Relaxed structures: Sb2SSeTe

Sheets with different numbers of (0001) layers were taken from layered Sb2SSeTe, stacked as in the bulk. Each sheet stands free in vacuum, and its atoms and in-plane lattice relaxed.

A sheet of Sb2SSeTe (R3m), 2 layers, relaxed in PBE+D3(BJ) (Quantum ESPRESSO):
10
Lattice="4.0534 0 0 -2.0267 3.5103 0 0 0 29.4445" pbc="T T F"
Se 0 2.34 6.478
Sb 2.027 1.17 8.021
Te 0 0 10.106
Sb 0 2.34 12.175
S 2.027 1.17 13.521
Se 0 0 15.924
Sb 0 2.34 17.474
Te 2.027 1.17 19.551
Sb 0 0 21.635
S 0 2.34 22.964

A sheet of Sb2SSeTe (R3m), 3 layers, relaxed in PBE+D3(BJ) (Quantum ESPRESSO):
15
Lattice="4.057 0 0 -2.0285 3.5134 0 0 0 38.8736" pbc="T T F"
Se 0 2.342 6.478
Sb 2.028 1.171 8.019
Te 0 0 10.104
Sb 0 2.342 12.17
S 2.028 1.171 13.516
Se 0 0 15.922
Sb 0 2.342 17.467
Te 2.028 1.171 19.546
Sb 0 0 21.614
S 0 2.342 22.954
Se 2.028 1.171 25.358
Sb 0 0 26.907
Te 0 2.342 28.982
Sb 2.028 1.171 31.065
S 0 0 32.392
